Relaxed structures: Ba2ZrO4

In Ba2ZrO4, one Zr atom in 5 was replaced by Rh, Ce or Gd. All runs used one cell of 35 atoms, in which the atoms and the lattice relaxed.

Rh substituting for Zr in Ba2ZrO4 (I4/mmm), 1 in 5, spin-polarized, relaxed in PBEsol:
{"group": "I4/m", "cell": {"a": 9.236, "c": 13.287}, "sites": [["Ba", "4e", 0, 0, 0.3524], ["Ba", "16i", 0.0982, 0.7039, 0.1457], ["O", "4c", 0, 0.5, 0], ["O", "4e", 0, 0, 0.1516], ["O", "8h", 0.0965, 0.2005, 0.5], ["O", "8h", 0.0985, 0.194, 0], ["O", "16i", 0.1039, 0.7024, 0.3415], ["Rh", "2a", 0, 0, 0], ["Zr", "8h", 0.1038, 0.6993, 0.5]]}

Rh substituting for Zr in Ba2ZrO4 (I4/mmm), 1 in 5, spin-polarized, relaxed in r2SCAN:
{"group": "I4/m", "cell": {"a": 9.298, "c": 13.433}, "sites": [["Ba", "4e", 0, 0, 0.3523], ["Ba", "16i", 0.098, 0.7041, 0.1459], ["O", "4c", 0, 0.5, 0], ["O", "4e", 0, 0, 0.1506], ["O", "8h", 0.097, 0.2004, 0.5], ["O", "8h", 0.0986, 0.1946, 0], ["O", "16i", 0.1034, 0.7022, 0.3426], ["Rh", "2a", 0, 0, 0], ["Zr", "8h", 0.1032, 0.6995, 0.5]]}

Ce substituting for Zr in Ba2ZrO4 (I4/mmm), 1 in 5, relaxed in PBEsol:
{"group": "I4/m", "cell": {"a": 9.447, "c": 13.304}, "sites": [["Ba", "4e", 0, 0, 0.3549], ["Ba", "16i", 0.1001, 0.6955, 0.1472], ["Ce", "2a", 0, 0, 0], ["O", "4c", 0, 0.5, 0], ["O", "4e", 0, 0, 0.1653], ["O", "8h", 0.1025, 0.1978, 0.5], ["O", "8h", 0.1044, 0.2097, 0], ["O", "16i", 0.0909, 0.6978, 0.3412], ["Zr", "8h", 0.0957, 0.701, 0.5]]}

Ce substituting for Zr in Ba2ZrO4 (I4/mmm), 1 in 5, relaxed in r2SCAN:
{"group": "I4/m", "cell": {"a": 9.5, "c": 13.457}, "sites": [["Ba", "4e", 0, 0, 0.3546], ["Ba", "16i", 0.1008, 0.696, 0.1476], ["Ce", "2a", 0, 0, 0], ["O", "4c", 0, 0.5, 0], ["O", "4e", 0, 0, 0.1644], ["O", "8h", 0.1023, 0.198, 0.5], ["O", "8h", 0.1044, 0.2097, 0], ["O", "16i", 0.0925, 0.6985, 0.3423], ["Zr", "8h", 0.0958, 0.7009, 0.5]]}

Ce substituting for Zr in Ba2ZrO4 (I4/mmm), 1 in 5, relaxed in HSE06:
{"group": "I4/m", "cell": {"a": 9.481, "c": 13.4}, "sites": [["Ba", "4e", 0, 0, 0.3542], ["Ba", "16i", 0.1006, 0.3048, 0.1475], ["Ce", "2a", 0, 0, 0], ["O", "4c", 0, 0.5, 0], ["O", "4e", 0, 0, 0.1632], ["O", "8h", 0.1023, 0.8021, 0.5], ["O", "8h", 0.1044, 0.7905, 0], ["O", "16i", 0.0917, 0.3017, 0.3424], ["Zr", "8h", 0.0962, 0.299, 0.5]]}

Gd substituting for Zr in Ba2ZrO4 (I4/mmm), 1 in 5, spin-polarized, relaxed in PBEsol:
{"group": "I4/m", "cell": {"a": 9.448, "c": 13.236}, "sites": [["Ba", "4e", 0, 0, 0.3549], ["Ba", "16i", 0.1006, 0.6956, 0.1459], ["Gd", "2a", 0, 0, 0], ["O", "4c", 0, 0.5, 0], ["O", "4e", 0, 0, 0.1639], ["O", "8h", 0.1013, 0.1964, 0.5], ["O", "8h", 0.1054, 0.2091, 0], ["O", "16i", 0.0903, 0.6999, 0.3405], ["Zr", "8h", 0.0976, 0.7008, 0.5]]}

Gd substituting for Zr in Ba2ZrO4 (I4/mmm), 1 in 5, spin-polarized, relaxed in r2SCAN:
{"group": "I4/m", "cell": {"a": 9.506, "c": 13.397}, "sites": [["Ba", "4e", 0, 0, 0.3554], ["Ba", "16i", 0.1012, 0.3048, 0.1463], ["Gd", "2a", 0, 0, 0], ["O", "4c", 0, 0.5, 0], ["O", "4e", 0, 0, 0.1637], ["O", "8h", 0.1013, 0.8035, 0.5], ["O", "8h", 0.1056, 0.7905, 0], ["O", "16i", 0.0912, 0.2998, 0.3416], ["Zr", "8h", 0.0979, 0.2993, 0.5]]}

Gd substituting for Zr in Ba2ZrO4 (I4/mmm), 1 in 5, spin-polarized, relaxed in HSE06:
{"group": "I4/m", "cell": {"a": 9.501, "c": 13.335}, "sites": [["Ba", "4e", 0, 0, 0.3563], ["Ba", "16i", 0.1015, 0.3066, 0.1462], ["Gd", "2a", 0, 0, 0], ["O", "4c", 0, 0.5, 0], ["O", "4e", 0, 0, 0.1639], ["O", "8h", 0.1014, 0.804, 0.5], ["O", "8h", 0.106, 0.7898, 0], ["O", "16i", 0.0893, 0.3, 0.3416], ["Zr", "8h", 0.0983, 0.2993, 0.5]]}
